NiCuIn2Bi4 (P3m1)

This crystal was derived from AuCuIn2Sn4 (P3m1; itself made from AuSn by substitution) by replacing Sn by Bi, then replacing Au by Ni.

Method
We optimised the atoms and lattice with plane-wave r2SCAN in VASP, keeping the symmetry. For comparison we relaxed it with PBEsol (VASP) and the machine-learned potential PET-OMat-S.

Computing times, on virtual CPUs of a shared Intel Xeon server
Method | k-points | One run
r2SCAN (VASP) | 9×9×3 | 3.8 min on 8 CPUs
PBEsol (VASP) | 9×9×3 | 2.5 min on 2 CPUs
PET-OMat-S | n/a | under 1 s on 1 CPU
One run is the wall time to compute the 8-atom cell from scratch, at fixed geometry with those k-points, plus any analysis of its bands, orbitals and charges, which differs between methods.

The properties listed below are for a state with no moment on Ni. The density of states is a broadened average over interpolated bands, and can be 20% or more from the value at the Fermi level itself.

Structure
Trigonal, P3m1 (No. 156), with a = 4.391 Å, c = 12.303 Å
Cu 1a (0, 0, 0.7738)
In 1a (0, 0, 0.2236), 1a (0, 0, 0.5209)
Bi 1c (2/3, 1/3, 0.3658), 1b (1/3, 2/3, 0.0668), 1c (2/3, 1/3, 0.8845), 1b (1/3, 2/3, 0.6757)
Ni 1a (0, 0, 0.9889)

Stability
At 0 K, PET-OMat-S finds no imaginary vibration in a supercell of 32 atoms. In r2SCAN it is unstable against its elements.

Properties
Property | r2SCAN | PBEsol | PET-OMat-S
Formation energy (eV/atom) | 0.076 | 0.054 | 0.080
Volume per atom (Å³) | 25.68 | 25.04 | 26.59
Bulk modulus (GPa) | n/a | n/a | 52
Density of states at E_F (states/eV per atom) | 0.59 | 0.61 | n/a

It has no band gap in r2SCAN, and the states at the Fermi level are mainly Bi p and Ni d.